Relaxed structures: Zr2WGe2

Films of Zr2WGe2 with (100) faces were cut to different thicknesses. Each has the bulk's composition, and bare surfaces. Indices refer to the conventional cell of the ordered crystal (P4/mbm). The in-plane lattice was held at the bulk's, and all atoms relaxed.

The (100) surface of Zr2WGe2 (P4/mbm), 6.8 Å film, relaxed in r2SCAN:
10
Lattice="6.8164 0 0 0 3.823 0 0 0 18.7312" pbc="T T F"
Ge 2.429 1.912 6.535
Zr 4.865 0 6.627
W 0.015 1.912 7.705
Ge 4.228 1.912 8.507
Zr 2.095 0 8.745
Zr 5.503 0 9.986
Ge 0.82 1.912 10.224
W 3.424 1.912 11.026
Zr 1.457 0 12.105
Ge 5.838 1.912 12.196

The (100) surface of Zr2WGe2 (P4/mbm), 6.8 Å film, relaxed in PBEsol:
10
Lattice="6.7771 0 0 0 3.7821 0 0 0 18.7312" pbc="T T F"
Ge 2.419 1.891 6.536
Zr 4.855 0 6.649
W 0.011 1.891 7.72
Ge 4.193 1.891 8.507
Zr 2.076 0 8.746
Zr 5.465 0 9.985
Ge 0.805 1.891 10.224
W 3.4 1.891 11.011
Zr 1.466 0 12.082
Ge 5.808 1.891 12.195

The (100) surface of Zr2WGe2 (P4/mbm), 6.8 Å film, relaxed in r2SCAN+SOC:
10
Lattice="6.8163 0 0 0 3.8251 0 0 0 18.7312" pbc="T T F"
Ge 2.432 1.913 6.541
Zr 4.857 0 6.626
W 0.012 1.913 7.706
Ge 4.23 1.913 8.509
Zr 2.101 0 8.748
Zr 5.509 0 9.984
Ge 0.822 1.913 10.223
W 3.42 1.913 11.025
Zr 1.449 0 12.105
Ge 5.841 1.913 12.19

The (100) surface of Zr2WGe2 (P4/mbm), 10.2 Å film, relaxed in r2SCAN:
15
Lattice="6.8164 0 0 0 3.823 0 0 0 22.1197" pbc="T T F"
Ge 2.454 1.912 6.514
Zr 4.884 0 6.604
W 0.018 1.912 7.688
Ge 4.236 1.912 8.487
Zr 2.155 0 8.724
Zr 5.573 0 9.893
Ge 0.898 1.912 10.158
W 3.408 1.912 11.06
Ge 5.918 1.912 11.962
Zr 1.244 0 12.227
Zr 4.661 0 13.396
Ge 2.58 1.912 13.633
W 6.798 1.912 14.432
Zr 1.933 0 15.516
Ge 4.363 1.912 15.605

The (100) surface of Zr2WGe2 (P4/mbm), 10.2 Å film, relaxed in PBEsol:
15
Lattice="6.7771 0 0 0 3.7821 0 0 0 22.1197" pbc="T T F"
Ge 2.447 1.891 6.534
Zr 4.868 0 6.634
W 0.015 1.891 7.712
Ge 4.211 1.891 8.505
Zr 2.15 0 8.744
Zr 5.551 0 9.896
Ge 0.897 1.891 10.167
W 3.389 1.891 11.06
Ge 5.88 1.891 11.953
Zr 1.226 0 12.224
Zr 4.627 0 13.375
Ge 2.566 1.891 13.615
W 6.762 1.891 14.408
Zr 1.909 0 15.486
Ge 4.33 1.891 15.585

The (100) surface of Zr2WGe2 (P4/mbm), 10.2 Å film, relaxed in r2SCAN+SOC:
15
Lattice="6.8163 0 0 0 3.8251 0 0 0 22.1197" pbc="T T F"
Ge 2.46 1.913 6.522
Zr 4.876 0 6.606
W 0.018 1.913 7.688
Ge 4.239 1.913 8.491
Zr 2.16 0 8.728
Zr 5.577 0 9.893
Ge 0.898 1.913 10.158
W 3.408 1.913 11.06
Ge 5.918 1.913 11.962
Zr 1.24 0 12.226
Zr 4.656 0 13.391
Ge 2.578 1.913 13.629
W 6.798 1.913 14.431
Zr 1.94 0 15.514
Ge 4.356 1.913 15.597

The (100) surface of Zr2WGe2 (P4/mbm), 13.6 Å film, relaxed in r2SCAN:
20
Lattice="6.8164 0 0 0 3.823 0 0 0 25.5083" pbc="T T F"
Ge 2.443 1.912 6.495
Zr 4.892 0 6.595
W 0.017 1.912 7.667
Ge 4.229 1.912 8.469
Zr 2.147 0 8.721
Zr 5.554 0 9.891
Ge 0.881 1.912 10.136
W 3.401 1.912 11.035
Ge 5.917 1.912 11.956
Zr 1.193 0 12.201
Zr 4.601 0 13.307
Ge 2.509 1.912 13.552
W 6.809 1.912 14.473
Ge 4.289 1.912 15.372
Zr 2.146 0 15.617
Zr 5.555 0 16.787
Ge 0.821 1.912 17.04
W 3.425 1.912 17.841
Zr 1.484 0 18.913
Ge 5.851 1.912 19.014

The (100) surface of Zr2WGe2 (P4/mbm), 13.6 Å film, relaxed in PBEsol:
20
Lattice="6.7771 0 0 0 3.7821 0 0 0 25.5083" pbc="T T F"
Ge 2.435 1.891 6.524
Zr 4.876 0 6.635
W 0.009 1.891 7.705
Ge 4.201 1.891 8.496
Zr 2.138 0 8.747
Zr 5.528 0 9.903
Ge 0.879 1.891 10.157
W 3.38 1.891 11.046
Ge 5.877 1.891 11.961
Zr 1.173 0 12.21
Zr 4.561 0 13.298
Ge 2.488 1.891 13.548
W 6.769 1.891 14.462
Ge 4.267 1.891 15.351
Zr 2.14 0 15.605
Zr 5.527 0 16.761
Ge 0.813 1.891 17.012
W 3.398 1.891 17.803
Zr 1.487 0 18.874
Ge 5.824 1.891 18.984

The (100) surface of Zr2WGe2 (P4/mbm), 13.6 Å film, relaxed in r2SCAN+SOC:
20
Lattice="6.8163 0 0 0 3.8251 0 0 0 25.5083" pbc="T T F"
Ge 2.449 1.913 6.502
Zr 4.883 0 6.597
W 0.016 1.913 7.669
Ge 4.231 1.913 8.473
Zr 2.15 0 8.723
Zr 5.556 0 9.892
Ge 0.882 1.913 10.137
W 3.4 1.913 11.036
Ge 5.916 1.913 11.956
Zr 1.19 0 12.202
Zr 4.598 0 13.306
Ge 2.508 1.913 13.552
W 6.809 1.913 14.472
Ge 4.29 1.913 15.371
Zr 2.148 0 15.617
Zr 5.558 0 16.786
Ge 0.823 1.913 17.036
W 3.424 1.913 17.839
Zr 1.475 0 18.911
Ge 5.857 1.913 19.007
